Relaxed structures: InSiTe3

In InSiTe3, one Te atom in 18 was replaced by Al, Ga or Mo. All runs used one cell of 30 atoms, in which the atoms and the lattice relaxed.

Al substituting for Te in InSiTe3 (P-31m), 1 in 18, relaxed in r2SCAN+rVV10:
30
Lattice="-3.7133 -6.0661 7.1612 7.268 0 7.08 -3.7133 6.0661 7.1612" pbc="T T T"
Si -0.183 0 1.071
Te 4.405 0 5.037
Te 1.057 -2.117 5.325
Te 1.057 2.117 5.325
Te -2.629 -4.19 5.359
Te -2.51 0 5.368
Te -2.629 4.19 5.359
Si -0.103 0 6.091
In 3.566 -2.034 7.094
In 3.566 2.034 7.094
In -3.629 -2.071 7.26
In -3.629 2.071 7.26
Si -0.077 0 8.399
Te 2.375 0 9.01
Te -1.241 -2.123 9.12
Te -1.241 2.123 9.12
Te -2.284 0 12.333
Te 1.242 -2.086 12.447
Te 1.242 2.086 12.447
Si 0.047 0 13.138
In -3.405 -1.953 14.538
Al -5.336 0 14.468
In -3.405 1.953 14.538
Si 0.093 0 15.456
Te 2.221 -4.017 16.14
Te 2.221 4.017 16.14
Te 2.491 0 16.215
Te -1.127 -2.032 16.308
Te -1.127 2.032 16.308
Si -0.672 0 20.185

Al substituting for Te in InSiTe3 (P-31m), 1 in 18, relaxed in rVV10:
30
Lattice="-3.7818 -6.194 7.0195 7.4296 0 6.9541 -3.7818 6.194 7.0195" pbc="T T T"
Si -0.204 0 1.099
Te 4.562 0 4.812
Te 1.084 -2.128 5.106
Te 1.084 2.128 5.106
Te -2.642 -4.3 5.217
Te -2.551 0 5.187
Te -2.642 4.3 5.217
Si -0.107 0 5.913
In 3.653 -2.051 6.953
In 3.653 2.051 6.953
In -3.716 -2.109 7.125
In -3.716 2.109 7.125
Si -0.043 0 8.255
Te 2.419 0 8.942
Te -1.245 -2.141 9.029
Te -1.245 2.141 9.029
Te -2.313 0 12.038
Te 1.277 -2.116 12.119
Te 1.277 2.116 12.119
Si 0.081 0 12.862
In -3.459 -2.04 14.238
Al -5.443 0 14.243
In -3.459 2.04 14.238
Si 0.092 0 15.214
Te 2.298 -4.11 15.939
Te 2.298 4.11 15.939
Te 2.519 0 16.005
Te -1.149 -2.069 16.078
Te -1.149 2.069 16.078
Si -0.648 0 19.77

Ga substituting for Te in InSiTe3 (P-31m), 1 in 18, relaxed in r2SCAN+rVV10:
30
Lattice="-3.6796 -6.1232 7.1314 7.1127 0 7.0128 -3.6796 6.1232 7.1314" pbc="T T T"
Si -0.117 0 1.174
Te 4.504 0 5.097
Te 1.086 -2.073 5.227
Te -2.517 0 5.25
Te 1.086 2.073 5.227
Te -2.539 -4.128 5.275
Te -2.539 4.128 5.275
Si -0.129 0 6.006
In -3.639 -2.064 7.147
In 3.51 -2.043 7.072
In 3.51 2.043 7.072
In -3.639 2.064 7.147
Si -0.106 0 8.315
Te -1.287 -2.102 9.018
Te 2.321 0 8.967
Te -1.287 2.102 9.018
Te 1.075 -2.08 12.33
Te -2.481 0 12.265
Te 1.075 2.08 12.33
Si -0.122 0 13.056
In -3.548 -2.043 14.278
In -3.548 2.043 14.278
Ga -5.056 0 15.23
Si -0.078 0 15.371
Te 2.165 -4.036 16.058
Te 2.338 0 16.058
Te 2.165 4.036 16.058
Te -1.277 -2.051 16.192
Te -1.277 2.051 16.192
Si -0.461 0 20.139

Ga substituting for Te in InSiTe3 (P-31m), 1 in 18, relaxed in rVV10:
30
Lattice="-3.7728 -6.2258 7.0021 7.3661 0 6.9235 -3.7728 6.2258 7.0021" pbc="T T T"
Si -0.227 0 1.145
Te 4.626 0 4.833
Te 1.113 -2.089 5.031
Te 1.113 2.089 5.031
Te -2.57 0 5.132
Te -2.598 -4.271 5.219
Te -2.598 4.271 5.219
Si -0.127 0 5.856
In 3.634 -2.046 6.936
In 3.634 2.046 6.936
In -3.739 -2.112 7.061
In -3.739 2.112 7.061
Si -0.068 0 8.198
Te -1.279 -2.14 8.947
Te 2.376 0 8.919
Te -1.279 2.14 8.947
Te -2.408 0 12.008
Te 1.195 -2.113 12.059
Te 1.195 2.113 12.059
Si 0.001 0 12.822
In -3.494 -2.098 14.072
In -3.494 2.098 14.072
Ga -5.302 0 14.735
Si 0.005 0 15.172
Te 2.257 -4.114 15.907
Te 2.447 0 15.919
Te 2.257 4.114 15.907
Te -1.22 -2.078 16.022
Te -1.22 2.078 16.022
Si -0.546 0 19.745

Mo substituting for Te in InSiTe3 (P-31m), 1 in 18, spin-polarized, relaxed in r2SCAN+rVV10:
30
Lattice="-3.3107 -6.2348 7.1592 7.0306 0 7.3386 -3.3107 6.2348 7.1592" pbc="T T T"
Te -2.202 0 5.412
Te 1.315 -2.075 5.453
Te 4.654 0 5.537
Te 1.315 2.075 5.453
Si 0.16 0 6.234
In -0.412 -3.809 6.993
In -0.412 3.809 6.993
In 3.626 -2.057 7.417
In 3.626 2.057 7.417
Si 0.183 0 8.557
Te -4.087 -4.325 8.906
Te -4.087 4.325 8.906
Te -1.076 -2.022 9.274
Te 2.574 0 9.325
Te -1.076 2.022 9.274
Te 4.646 -4.013 12.207
Te 4.646 4.013 12.207
Te 1.376 -2.064 12.686
Te -2.225 0 12.711
Te 1.376 2.064 12.686
Si 0.18 0 13.475
In 3.624 -2.011 14.603
In 3.624 2.011 14.603
Si -5.786 0 15.168
Mo -3.153 0 15.338
Si 0.181 0 15.783
Te -1.258 -1.937 16.39
Te -1.258 1.937 16.39
Te 2.589 0 16.511
Si 0.511 0 20.286

Mo substituting for Te in InSiTe3 (P-31m), 1 in 18, spin-polarized, relaxed in rVV10:
30
Lattice="-3.2962 -6.3878 7.0275 7.2113 0 7.3013 -3.2962 6.3878 7.0275" pbc="T T T"
Si 0.865 0 0.89
Te -2.137 0 5.235
Te 1.442 -2.089 5.317
Te 1.442 2.089 5.317
Te 4.809 0 5.493
Si 0.243 0 6.123
In -0.338 -3.866 6.852
In -0.338 3.866 6.852
In 3.77 -2.112 7.399
In 3.77 2.112 7.399
Si 0.27 0 8.484
Te -4.023 -4.457 8.864
Te -4.023 4.457 8.864
Te -1.011 -2.052 9.22
Te -1.011 2.052 9.22
Te 2.675 0 9.347
Te 4.832 -4.131 11.989
Te 4.832 4.131 11.989
Te 1.512 -2.099 12.427
Te -2.139 0 12.422
Te 1.512 2.099 12.427
Si 0.318 0 13.239
In 3.814 -2.079 14.415
In 3.814 2.079 14.415
Mo -3.069 0 15.038
Si 0.286 0 15.58
Te -1.245 -1.919 16.21
Te -1.245 1.919 16.21
Te 2.735 0 16.351
Si 0.724 0 20
